Relaxed structures: Li2AgHF2

Biaxial strain was applied to Li2AgHF2 in the (0001) plane. Positive strain is tensile. Indices refer to the conventional cell of the ordered crystal (P-3m1). The atoms and the rest of the lattice relaxed, so that the only stress is the imposed one.

Li2AgHF2 (P-3m1), -3% biaxial strain in the (0001) plane, relaxed in PBEsol (VASP):
{"group": "P-3m1", "cell": {"a": 2.818, "c": 8.265}, "sites": [["Ag", "1b", 0, 0, 0.5], ["F", "2d", "1/3", "2/3", 0.7244], ["H", "1a", 0, 0, 0], ["Li", "2d", "1/3", "2/3", 0.1439]]}

Li2AgHF2 (P-3m1), +1.5% biaxial strain in the (0001) plane, relaxed in PBEsol (VASP):
{"group": "P-3m1", "cell": {"a": 2.949, "c": 8.082}, "sites": [["Ag", "1b", 0, 0, 0.5], ["F", "2d", "1/3", "2/3", 0.7225], ["H", "1a", 0, 0, 0], ["Li", "2d", "1/3", "2/3", 0.1462]]}

Li2AgHF2 (P-3m1), +3% biaxial strain in the (0001) plane, relaxed in PBEsol (VASP):
{"group": "P-3m1", "cell": {"a": 2.993, "c": 8.016}, "sites": [["Ag", "1b", 0, 0, 0.5], ["F", "2d", "1/3", "2/3", 0.7217], ["H", "1a", 0, 0, 0], ["Li", "2d", "1/3", "2/3", 0.147]]}

Li2AgHF2 (P-3m1), +3% biaxial strain in the (0001) plane, other dimensions held, relaxed in PBEsol (VASP):
{"group": "P-3m1", "cell": {"a": 2.993, "c": 8.147}, "sites": [["Ag", "1b", 0, 0, 0.5], ["F", "2d", "1/3", "2/3", 0.7205], ["H", "1a", 0, 0, 0], ["Li", "2d", "1/3", "2/3", 0.1485]]}
